Monoclinic CsRbGe2Br6 from first principles

This crystal was derived from CsRbGe2I6 (Pm; itself made from RbGeCl3 by substitution) by replacing I by Br.

Method
PBEsol: plane-wave DFT (VASP), gave the structure
PBE0: hybrid DFT (VASP), at the PBEsol geometry
PET-MAD-S 1.6: machine-learned potential, relaxed for itself

Computing times, on virtual CPUs of a shared Intel Xeon server
Method | k-points | One run
PBEsol (VASP) | 4×3×3 | not given
r2SCAN (GPAW) | 4×3×3 | 3.1 min on 2 CPUs
PBE0 (VASP) | 2×2×2 | not given
PET-MAD-S 1.6 | n/a | under 1 s on 1 CPU
One run is the wall time to compute the 10-atom cell from scratch, at fixed geometry with those k-points, plus any analysis of its bands, orbitals and charges, which differs between methods.

The PBE0 k-mesh misses a band edge, which was reached by a step of 0.09 eV along the PBEsol bands. The formation energy's elemental references include the Br2 molecule.

Structure
The crystal is monoclinic (Pm). Its primitive cell in extended XYZ format, in Å:
10
Lattice="6.1619 0 -0.0616 0 7.5778 0 -2.3436 0 7.6254" pbc="T T T"
Ge 0.003 0 0.62
Ge 3.787 3.789 6.943
Rb 3.537 3.789 2.33
Br 3.739 0 1.022
Br 0.085 3.789 6.673
Br 3.372 1.912 5.295
Br 0.459 5.649 2.198
Br 3.372 5.665 5.295
Br 0.459 1.929 2.198
Cs 0.279 0 5.247

Properties
Property | Method and value
Band gap (eV) | PBEsol gives 2.98, PBE0 gives 4.69
Formation energy (eV/atom) | PBEsol gives −1.204, PET-MAD-S 1.6 gives −1.329
Volume per atom (Å³) | PBEsol gives 35.50, PET-MAD-S 1.6 gives 37.84
Harmonic-mean electron mass (m_e) | PBEsol gives 0.568
Long-wavelength refractive index | PBEsol gives 1.90
Highest TO phonon at Γ (cm⁻¹) | PBEsol gives 220, PET-MAD-S 1.6 gives 227

In PBEsol the gap is indirect; the valence edge is mainly Br p. Local-orbital LDA in the program SIESTA disagrees on the volume per atom, giving 31.73 Å³. LDA in the program GPAW disagrees on the volume per atom, giving 32.10 Å³.

Stability
At 0 K, PBEsol finds almost no stiffness against one strain.